Relaxed structures: Sc2PdSi2

A uniaxial stress strained Sc2PdSi2 along [001]. Positive strain is tensile. Indices refer to the conventional cell of the ordered crystal (C2/m). The atoms and the rest of the lattice relaxed, so that the only stress is the imposed one.

Sc2PdSi2 (C2/m), relaxed in PBEsol:
{"group": "C2/m", "cell": {"a": 10.021, "b": 4.036, "c": 9.443, "beta": 117.86}, "sites": [["Pd", "4i", 0.221, 0.5, 0.8627], ["Sc", "4i", 0.0041, 0, 0.1784], ["Sc", "4i", 0.1818, 0, 0.603], ["Si", "4i", 0.0255, 0.5, 0.3848], ["Si", "4i", 0.1328, 0.5, 0.0715]]}

Sc2PdSi2 (C2/m), relaxed in HSE06:
{"group": "C2/m", "cell": {"a": 10.075, "b": 4.066, "c": 9.511, "beta": 117.9}, "sites": [["Pd", "4i", 0.2213, 0.5, 0.8634], ["Sc", "4i", 0.0022, 0, 0.1768], ["Sc", "4i", 0.1819, 0, 0.6048], ["Si", "4i", 0.0254, 0.5, 0.3852], ["Si", "4i", 0.1318, 0.5, 0.0734]]}

Sc2PdSi2 (C2/m), -1.2% uniaxial strain along [001], relaxed in r2SCAN:
{"group": "C2/m", "cell": {"a": 10.08, "b": 4.076, "c": 9.425, "beta": 117.58}, "sites": [["Pd", "4i", 0.222, 0.5, 0.8625], ["Sc", "4i", 0.0024, 0, 0.1774], ["Sc", "4i", 0.1818, 0, 0.6035], ["Si", "4i", 0.0249, 0.5, 0.385], ["Si", "4i", 0.1318, 0.5, 0.0716]]}

Sc2PdSi2 (C2/m), -1.2% uniaxial strain along [001], relaxed in PBEsol:
{"group": "C2/m", "cell": {"a": 10.012, "b": 4.05, "c": 9.33, "beta": 117.47}, "sites": [["Pd", "4i", 0.2218, 0.5, 0.8626], ["Sc", "4i", 0.0036, 0, 0.1781], ["Sc", "4i", 0.1812, 0, 0.6024], ["Si", "4i", 0.0254, 0.5, 0.3841], ["Si", "4i", 0.1326, 0.5, 0.0721]]}

Sc2PdSi2 (C2/m), -1.2% uniaxial strain along [001], relaxed in HSE06:
{"group": "C2/m", "cell": {"a": 10.07, "b": 4.078, "c": 9.398, "beta": 117.52}, "sites": [["Pd", "4i", 0.222, 0.5, 0.8634], ["Sc", "4i", 0.0021, 0, 0.1768], ["Sc", "4i", 0.1814, 0, 0.6044], ["Si", "4i", 0.0253, 0.5, 0.3845], ["Si", "4i", 0.1314, 0.5, 0.0737]]}

Sc2PdSi2 (C2/m), +1.2% uniaxial strain along [001], relaxed in r2SCAN:
{"group": "C2/m", "cell": {"a": 10.092, "b": 4.053, "c": 9.654, "beta": 118.31}, "sites": [["Pd", "4i", 0.2207, 0.5, 0.8622], ["Sc", "4i", 0.0028, 0, 0.1777], ["Sc", "4i", 0.1828, 0, 0.6044], ["Si", "4i", 0.0251, 0.5, 0.3864], ["Si", "4i", 0.1324, 0.5, 0.0708]]}

Sc2PdSi2 (C2/m), +1.2% uniaxial strain along [001], relaxed in PBEsol:
{"group": "C2/m", "cell": {"a": 10.03, "b": 4.023, "c": 9.556, "beta": 118.24}, "sites": [["Pd", "4i", 0.2202, 0.5, 0.8627], ["Sc", "4i", 0.0046, 0, 0.1786], ["Sc", "4i", 0.1823, 0, 0.6036], ["Si", "4i", 0.0256, 0.5, 0.3856], ["Si", "4i", 0.133, 0.5, 0.071]]}

Sc2PdSi2 (C2/m), +1.2% uniaxial strain along [001], relaxed in HSE06:
{"group": "C2/m", "cell": {"a": 10.081, "b": 4.056, "c": 9.626, "beta": 118.28}, "sites": [["Pd", "4i", 0.2207, 0.5, 0.8632], ["Sc", "4i", 0.0022, 0, 0.1768], ["Sc", "4i", 0.1824, 0, 0.6052], ["Si", "4i", 0.0256, 0.5, 0.3859], ["Si", "4i", 0.1321, 0.5, 0.0731]]}

Sc2PdSi2 (C2/m), +2.4% uniaxial strain along [001], relaxed in r2SCAN:
{"group": "C2/m", "cell": {"a": 10.099, "b": 4.042, "c": 9.769, "beta": 118.67}, "sites": [["Pd", "4i", 0.22, 0.5, 0.8619], ["Sc", "4i", 0.0029, 0, 0.1777], ["Sc", "4i", 0.1832, 0, 0.6047], ["Si", "4i", 0.0253, 0.5, 0.3871], ["Si", "4i", 0.1327, 0.5, 0.0704]]}

Sc2PdSi2 (C2/m), +2.4% uniaxial strain along [001], relaxed in PBEsol:
{"group": "C2/m", "cell": {"a": 10.04, "b": 4.01, "c": 9.67, "beta": 118.61}, "sites": [["Pd", "4i", 0.2194, 0.5, 0.8625], ["Sc", "4i", 0.005, 0, 0.1788], ["Sc", "4i", 0.1828, 0, 0.6041], ["Si", "4i", 0.0258, 0.5, 0.3863], ["Si", "4i", 0.1333, 0.5, 0.0705]]}

Sc2PdSi2 (C2/m), +2.4% uniaxial strain along [001], relaxed in HSE06:
{"group": "C2/m", "cell": {"a": 10.087, "b": 4.046, "c": 9.74, "beta": 118.64}, "sites": [["Pd", "4i", 0.22, 0.5, 0.863], ["Sc", "4i", 0.0022, 0, 0.1767], ["Sc", "4i", 0.1828, 0, 0.6054], ["Si", "4i", 0.0258, 0.5, 0.3866], ["Si", "4i", 0.1324, 0.5, 0.0729]]}

Sc2PdSi2 (C2/m), +2.4% uniaxial strain along [001], other dimensions held, relaxed in r2SCAN:
{"group": "C2/m", "cell": {"a": 10.14, "b": 4.064, "c": 9.769, "beta": 118.51}, "sites": [["Pd", "4i", 0.2206, 0.5, 0.8619], ["Sc", "4i", 0.0022, 0, 0.1772], ["Sc", "4i", 0.183, 0, 0.6048], ["Si", "4i", 0.0249, 0.5, 0.3866], ["Si", "4i", 0.1326, 0.5, 0.0704]]}

Sc2PdSi2 (C2/m), +2.4% uniaxial strain along [001], other dimensions held, relaxed in PBEsol:
{"group": "C2/m", "cell": {"a": 10.074, "b": 4.036, "c": 9.67, "beta": 118.43}, "sites": [["Pd", "4i", 0.22, 0.5, 0.8624], ["Sc", "4i", 0.0042, 0, 0.1783], ["Sc", "4i", 0.1825, 0, 0.604], ["Si", "4i", 0.0253, 0.5, 0.3858], ["Si", "4i", 0.1333, 0.5, 0.0704]]}

Sc2PdSi2 (C2/m), +2.4% uniaxial strain along [001], other dimensions held, relaxed in HSE06:
{"group": "C2/m", "cell": {"a": 10.127, "b": 4.066, "c": 9.74, "beta": 118.47}, "sites": [["Pd", "4i", 0.2205, 0.5, 0.8629], ["Sc", "4i", 0.0016, 0, 0.1762], ["Sc", "4i", 0.1826, 0, 0.6056], ["Si", "4i", 0.0254, 0.5, 0.3862], ["Si", "4i", 0.1323, 0.5, 0.0729]]}
